Relaxed structures: InWO4F

In InWO4F, one O atom in 16 (site 1 of 3) was replaced by N, P or S. All runs used one cell of 28 atoms, in which the atoms and the lattice relaxed.

InWO4F (C2/m), relaxed in HSE06:
{"group": "C2/m", "cell": {"a": 9.277, "b": 7.111, "c": 8.8, "beta": 120.33}, "sites": [["F", "4i", 0.0898, 0, 0.9264], ["In", "4i", 0.1742, 0, 0.1983], ["O", "4i", 0.0721, 0.5, 0.7314], ["O", "4i", 0.2258, 0, 0.465], ["O", "8j", 0.1665, 0.2978, 0.2109], ["W", "4i", 0.133, 0.5, 0.3052]]}

InWO4F (C2/m), relaxed in PBEsol:
{"group": "C2/m", "cell": {"a": 9.213, "b": 7.115, "c": 8.703, "beta": 119.89}, "sites": [["F", "4i", 0.0914, 0, 0.9234], ["In", "4i", 0.1736, 0, 0.1972], ["O", "4i", 0.0703, 0.5, 0.728], ["O", "4i", 0.2198, 0, 0.4636], ["O", "8j", 0.1677, 0.2975, 0.2063], ["W", "4i", 0.1354, 0.5, 0.3046]]}

InWO4F (C2/m), relaxed in r2SCAN:
{"group": "C2/m", "cell": {"a": 9.169, "b": 7.122, "c": 8.357, "beta": 118.11}, "sites": [["F", "4i", 0.0817, 0, 0.9076], ["In", "4i", 0.1784, 0, 0.1912], ["O", "4i", 0.0685, 0.5, 0.7388], ["O", "4i", 0.2254, 0, 0.4672], ["O", "8j", 0.1722, 0.2976, 0.1953], ["W", "4i", 0.1374, 0.5, 0.2959]]}

InWO4F (C2/m), relaxed in r2SCAN+D3(BJ) (doubtful: it relaxed to a cell whose proportions differ from the given one's by over 8%):
{"group": "C2/m", "cell": {"a": 9.063, "b": 7.115, "c": 8.025, "beta": 116.22}, "sites": [["F", "4i", 0.0751, 0, 0.8937], ["In", "4i", 0.1817, 0, 0.185], ["O", "4i", 0.0647, 0.5, 0.7417], ["O", "4i", 0.2245, 0, 0.4689], ["O", "8j", 0.1759, 0.2973, 0.1837], ["W", "4i", 0.1412, 0.5, 0.2897]]}

N substituting for O (site 1 of 3) in InWO4F (C2/m), 1 in 16, spin-polarized, relaxed in HSE06:
28
Lattice="0 -7.1491 0 -0.2675 3.5745 -7.6007 9.3042 0 -0.074" pbc="T T T"
F 7.876 -3.575 -7.117
F 3.244 0 -7.066
In 0.489 -3.575 -6.101
In 5.14 0 -6.138
O 5.034 -2.128 -6.036
O 0.356 -1.436 -5.994
O 0.356 1.436 -5.994
O 5.034 2.128 -6.036
O 2.566 -3.575 -5.669
O 7.192 0 -5.643
W 8.929 0 -5.351
W 4.295 -3.575 -5.341
N 9.062 -3.575 -4.142
O 4.463 0 -4.104
O 4.535 -3.575 -3.589
O -0.095 0 -3.528
W 4.759 0 -2.361
W 0.105 -3.575 -2.245
O 6.502 0 -2.093
O 1.851 -3.575 -1.967
O 8.669 -5.035 -1.674
O 8.669 -2.114 -1.674
O 4.04 -5.705 -1.644
O 4.04 -1.444 -1.644
In 8.54 0 -1.569
In 3.908 -3.575 -1.542
F 5.812 -3.575 -0.614
F 1.145 0 -0.572

N substituting for O (site 1 of 3) in InWO4F (C2/m), 1 in 16, spin-polarized, relaxed in PBEsol:
28
Lattice="0 -7.1578 0 -0.2507 3.5789 -7.5843 9.2373 0 -0.0912" pbc="T T T"
F 7.796 -3.579 -7.124
F 3.198 0 -7.069
In 0.474 -3.579 -6.073
O 5.018 -2.127 -6.053
In 5.091 0 -6.128
O 5.018 2.127 -6.053
O 0.363 -1.439 -5.996
O 0.363 1.439 -5.996
O 2.546 -3.579 -5.604
O 7.13 0 -5.569
W 4.293 -3.579 -5.328
W 8.884 0 -5.334
N 8.942 -3.579 -4.163
O 4.359 0 -4.12
O 4.592 -3.579 -3.573
O -0.008 0 -3.496
W 4.716 0 -2.376
W 0.102 -3.579 -2.268
O 6.476 0 -2.164
O 1.863 -3.579 -2.036
O 8.595 -5.048 -1.692
O 8.595 -2.11 -1.692
O 4.012 -5.71 -1.628
In 3.907 -3.579 -1.552
O 4.012 -1.448 -1.628
In 8.501 0 -1.581
F 5.807 -3.579 -0.609
F 1.167 0 -0.551

N substituting for O (site 1 of 3) in InWO4F (C2/m), 1 in 16, spin-polarized, relaxed in r2SCAN:
28
Lattice="0 -7.1602 0 -0.441 3.5801 -7.4345 9.1798 0 0.1442" pbc="T T T"
F 7.592 -3.58 -6.672
F 3.021 0 -6.727
In 0.385 -3.58 -5.988
O 4.923 -2.129 -5.875
O 0.302 -1.441 -5.947
In 4.975 0 -5.915
O 0.302 1.441 -5.947
O 4.923 2.129 -5.875
O 2.451 -3.58 -5.51
O 7.013 0 -5.362
W 4.185 -3.58 -5.171
W 8.757 0 -5.071
O 4.265 0 -3.899
N 8.811 -3.58 -3.819
O -0.129 0 -3.46
O 4.428 -3.58 -3.41
W -0.022 -3.58 -2.138
W 4.574 0 -2.149
O 6.325 0 -1.883
O 1.729 -3.58 -1.847
O 3.859 -5.712 -1.419
In 3.775 -3.58 -1.378
O 3.859 -1.448 -1.419
O 8.414 -5.046 -1.342
O 8.414 -2.114 -1.342
In 8.348 0 -1.299
F 5.736 -3.58 -0.565
F 1.132 0 -0.634

N substituting for O (site 1 of 3) in InWO4F (C2/m), 1 in 16, spin-polarized, relaxed in r2SCAN+D3(BJ):
28
Lattice="0 -7.1539 0 -0.5687 3.577 -7.3188 9.0548 0 0.3062" pbc="T T T"
F 2.85 0 -6.487
F 7.361 -3.577 -6.358
In 0.308 -3.577 -5.909
O 0.257 -1.442 -5.909
O 0.257 1.442 -5.909
In 4.835 0 -5.752
O 4.817 -2.124 -5.749
O 4.817 2.124 -5.749
O 2.356 -3.577 -5.379
O 6.856 0 -5.151
W 4.089 -3.577 -5.038
W 8.6 0 -4.863
O 4.103 0 -3.749
N 8.587 -3.577 -3.589
O -0.154 0 -3.415
O 4.335 -3.577 -3.278
W -0.119 -3.577 -2.071
W 4.419 0 -2
O 1.631 -3.577 -1.779
O 6.169 0 -1.738
O 3.715 -5.705 -1.263
In 3.66 -3.577 -1.258
O 3.715 -1.449 -1.263
O 8.201 -5.044 -1.108
O 8.201 -2.11 -1.108
In 8.175 0 -1.106
F 1.113 0 -0.677
F 5.65 -3.577 -0.523

P substituting for O (site 1 of 3) in InWO4F (C2/m), 1 in 16, spin-polarized, relaxed in HSE06:
28
Lattice="0 -7.1668 0 -0.0458 3.5834 -7.7948 9.1396 0 -0.3391" pbc="T T T"
F 7.886 -3.583 -7.669
F 3.361 0 -7.586
In 5.166 0 -6.471
O 5.049 -2.125 -6.323
O 5.049 2.125 -6.323
In 0.573 -3.583 -6.175
O 0.55 -1.418 -6.021
O 0.55 1.418 -6.021
O 7.213 0 -5.916
O 2.643 -3.583 -5.74
W 4.387 -3.583 -5.569
W 8.952 0 -5.625
P 8.072 -3.583 -4.548
O 4.445 0 -4.434
O 4.72 -3.583 -3.828
O 0.101 0 -3.523
W 4.787 0 -2.697
O 6.539 0 -2.49
O 1.926 -3.583 -2.436
W 0.178 -3.583 -2.206
O 4.09 -5.719 -1.96
O 4.09 -1.448 -1.96
In 8.551 0 -1.85
O 8.734 -5.039 -1.77
In 3.977 -3.583 -1.83
O 8.734 -2.128 -1.77
F 5.778 -3.583 -0.727
F 1.212 0 -0.407

P substituting for O (site 1 of 3) in InWO4F (C2/m), 1 in 16, spin-polarized, relaxed in PBEsol:
28
Lattice="0 -7.1666 0 -0.0171 3.5833 -7.7753 9.0464 0 -0.3703" pbc="T T T"
F 7.795 -3.583 -7.684
F 3.309 0 -7.589
In 5.115 0 -6.471
O 5.051 -2.12 -6.335
O 5.051 2.12 -6.335
In 0.576 -3.583 -6.142
O 0.587 -1.423 -6.01
O 0.587 1.423 -6.01
O 7.152 0 -5.874
O 2.648 -3.583 -5.691
W 4.403 -3.583 -5.552
W 8.904 0 -5.619
P 7.944 -3.583 -4.598
O 4.336 0 -4.462
O 4.765 -3.583 -3.804
O 0.188 0 -3.484
W 4.721 0 -2.723
O 6.486 0 -2.559
O 1.912 -3.583 -2.501
W 0.158 -3.583 -2.241
O 4.032 -5.717 -1.958
O 4.032 -1.45 -1.958
In 8.485 0 -1.871
O 8.626 -5.039 -1.805
In 3.944 -3.583 -1.841
O 8.626 -2.128 -1.805
F 5.745 -3.583 -0.733
F 1.231 0 -0.384

P substituting for O (site 1 of 3) in InWO4F (C2/m), 1 in 16, spin-polarized, relaxed in r2SCAN:
28
Lattice="0 -7.1692 0 -0.1573 3.5846 -7.6911 9.0134 0 -0.2031" pbc="T T T"
F 7.638 -3.585 -7.405
F 3.18 0 -7.369
In 5.028 0 -6.325
O 4.967 -2.123 -6.221
O 4.967 2.123 -6.221
In 0.487 -3.585 -6.103
O 0.524 -1.424 -6.005
O 0.524 1.424 -6.005
O 7.063 0 -5.724
O 2.552 -3.585 -5.645
W 4.3 -3.585 -5.46
W 8.811 0 -5.454
P 7.856 -3.585 -4.342
O 4.264 0 -4.309
O 4.621 -3.585 -3.709
O 0.114 0 -3.484
W 4.637 0 -2.569
O 1.837 -3.585 -2.374
O 6.4 0 -2.388
W 0.081 -3.585 -2.138
O 3.949 -5.72 -1.811
O 3.949 -1.449 -1.811
In 3.868 -3.585 -1.722
In 8.395 0 -1.695
O 8.52 -5.045 -1.549
O 8.52 -2.125 -1.549
F 5.716 -3.585 -0.69
F 1.216 0 -0.444

P substituting for O (site 1 of 3) in InWO4F (C2/m), 1 in 16, spin-polarized, relaxed in r2SCAN+D3(BJ):
28
Lattice="0 -7.1588 0 -0.2473 3.5794 -7.6038 8.9106 0 -0.0933" pbc="T T T"
F 7.448 -3.579 -7.187
F 3.047 0 -7.189
In 4.925 0 -6.202
O 4.897 -2.117 -6.125
O 4.897 2.117 -6.125
In 0.427 -3.579 -6.043
O 0.502 -1.425 -5.976
O 0.502 1.425 -5.976
O 2.483 -3.579 -5.576
O 6.948 0 -5.573
W 4.228 -3.579 -5.369
W 8.697 0 -5.31
P 7.691 -3.579 -4.179
O 4.134 0 -4.202
O 4.526 -3.579 -3.615
O 0.112 0 -3.451
W 4.514 0 -2.463
O 1.761 -3.579 -2.315
O 6.278 0 -2.289
W 0.006 -3.579 -2.083
O 3.834 -5.711 -1.699
O 3.834 -1.448 -1.699
In 3.777 -3.579 -1.634
In 8.26 0 -1.571
O 8.346 -5.04 -1.384
O 8.346 -2.119 -1.384
F 5.658 -3.579 -0.662
F 1.209 0 -0.478

S substituting for O (site 1 of 3) in InWO4F (C2/m), 1 in 16, relaxed in HSE06:
28
Lattice="0 -7.1142 0 -0.0656 3.5571 -7.7812 9.091 0 -0.3123" pbc="T T T"
F 7.847 -3.557 -7.592
F 3.312 0 -7.553
In 5.14 0 -6.465
O 5.017 -2.112 -6.311
O 5.017 2.112 -6.311
In 0.58 -3.557 -6.201
O 0.566 -1.422 -6.008
O 0.566 1.422 -6.008
O 7.181 0 -5.902
O 2.609 -3.557 -5.675
W 8.913 0 -5.589
W 4.359 -3.557 -5.536
S 8.106 -3.557 -4.497
O 4.418 0 -4.422
O 4.722 -3.557 -3.803
O 0.103 0 -3.516
W 4.729 0 -2.681
O 1.858 -3.557 -2.446
O 6.474 0 -2.432
W 0.108 -3.557 -2.247
O 4.011 -5.675 -1.95
O 4.011 -1.44 -1.95
In 3.913 -3.557 -1.816
In 8.494 0 -1.823
O 8.667 -4.989 -1.698
O 8.667 -2.125 -1.698
F 5.736 -3.557 -0.739
F 1.229 0 -0.441

S substituting for O (site 1 of 3) in InWO4F (C2/m), 1 in 16, relaxed in PBEsol:
28
Lattice="0 -7.1164 0 -0.0689 3.5582 -7.7469 9.0126 0 -0.3058" pbc="T T T"
F 7.738 -3.558 -7.545
F 3.245 0 -7.516
In 5.081 0 -6.44
O 5.001 -2.11 -6.303
O 5.001 2.11 -6.303
In 0.559 -3.558 -6.157
O 0.585 -1.425 -5.997
O 0.585 1.425 -5.997
O 7.111 0 -5.838
O 2.59 -3.558 -5.612
W 4.35 -3.558 -5.503
W 8.856 0 -5.55
S 7.984 -3.558 -4.488
O 4.316 0 -4.422
O 4.745 -3.558 -3.764
O 0.158 0 -3.479
W 4.663 0 -2.676
O 1.84 -3.558 -2.478
O 6.421 0 -2.457
W 0.084 -3.558 -2.25
O 3.948 -5.675 -1.922
O 3.948 -1.442 -1.922
In 3.88 -3.558 -1.807
In 8.428 0 -1.801
O 8.57 -4.992 -1.671
O 8.57 -2.124 -1.671
F 5.713 -3.558 -0.741
F 1.244 0 -0.427

S substituting for O (site 1 of 3) in InWO4F (C2/m), 1 in 16, relaxed in r2SCAN:
28
Lattice="0 -7.1207 0 -0.1796 3.5603 -7.674 8.9533 0 -0.1736" pbc="T T T"
F 7.587 -3.56 -7.322
F 3.124 0 -7.334
In 4.99 0 -6.314
O 4.927 -2.112 -6.206
O 4.927 2.112 -6.206
In 0.494 -3.56 -6.126
O 0.536 -1.427 -5.986
O 0.536 1.427 -5.986
O 7.015 0 -5.697
O 2.514 -3.56 -5.56
W 4.269 -3.56 -5.419
W 8.758 0 -5.409
S 7.873 -3.56 -4.295
O 4.219 0 -4.296
O 4.632 -3.56 -3.677
O 0.12 0 -3.471
W 4.566 0 -2.552
O 1.769 -3.56 -2.392
O 6.323 0 -2.332
W 0.014 -3.56 -2.18
O 3.86 -5.679 -1.799
O 3.86 -1.441 -1.799
In 3.803 -3.56 -1.709
In 8.324 0 -1.664
O 8.446 -4.997 -1.478
O 8.446 -2.124 -1.478
F 5.669 -3.56 -0.701
F 1.231 0 -0.479

S substituting for O (site 1 of 3) in InWO4F (C2/m), 1 in 16, relaxed in r2SCAN+D3(BJ):
28
Lattice="0 -7.1118 0 -0.2658 3.5559 -7.5913 8.8489 0 -0.0687" pbc="T T T"
F 2.994 0 -7.167
F 7.399 -3.556 -7.116
In 4.884 0 -6.197
In 0.435 -3.556 -6.069
O 4.852 -2.108 -6.118
O 4.852 2.108 -6.118
O 0.509 -1.427 -5.957
O 0.509 1.427 -5.957
O 2.443 -3.556 -5.482
O 6.893 0 -5.543
W 4.196 -3.556 -5.331
W 8.638 0 -5.268
O 4.085 0 -4.195
S 7.709 -3.556 -4.143
O 4.547 -3.556 -3.587
O 0.12 0 -3.438
W 4.446 0 -2.453
O 1.701 -3.556 -2.342
O 6.204 0 -2.244
W -0.053 -3.556 -2.131
O 3.749 -5.672 -1.692
O 3.749 -1.44 -1.692
In 3.717 -3.556 -1.628
In 8.189 0 -1.544
O 8.281 -4.994 -1.322
O 8.281 -2.118 -1.322
F 5.612 -3.556 -0.673
F 1.224 0 -0.51
